Relaxed structures: NiCo2Se4

Biaxial strain was applied to NiCo2Se4 in the (001) plane. Positive strain is tensile. Indices refer to the conventional cell of the ordered crystal (Fd-3m). The atoms and the rest of the lattice relaxed, so that the only stress is the imposed one.

NiCo2Se4 (Fd-3m), -1% biaxial strain in the (001) plane, relaxed in PBEsol:
{"group": "I4_1/amd", "origin": 2, "cell": {"a": 6.804, "c": 9.809}, "sites": [["Co", "8c", 0, 0, 0], ["Ni", "4b", 0, 0.25, 0.375], ["Se", "16h", 0, 0.0156, 0.7611]]}

NiCo2Se4 (Fd-3m), -2% biaxial strain in the (001) plane, relaxed in PBEsol:
{"group": "I4_1/amd", "origin": 2, "cell": {"a": 6.735, "c": 9.902}, "sites": [["Co", "8d", 0, 0, 0.5], ["Ni", "4a", 0, 0.25, 0.875], ["Se", "16h", 0, 0.013, 0.2633]]}

NiCo2Se4 (Fd-3m), -3% biaxial strain in the (001) plane, relaxed in PBEsol:
{"group": "I4_1/amd", "origin": 2, "cell": {"a": 6.667, "c": 9.998}, "sites": [["Co", "8c", 0, 0, 0], ["Ni", "4b", 0, 0.25, 0.375], ["Se", "16h", 0, 0.0103, 0.7655]]}

NiCo2Se4 (Fd-3m), -3% biaxial strain in the (001) plane, other dimensions held, relaxed in PBEsol:
{"group": "I4_1/amd", "origin": 2, "cell": {"a": 6.667, "c": 9.72}, "sites": [["Co", "8c", 0, 0, 0], ["Ni", "4b", 0, 0.25, 0.375], ["Se", "16h", 0, 0.0129, 0.7621]]}
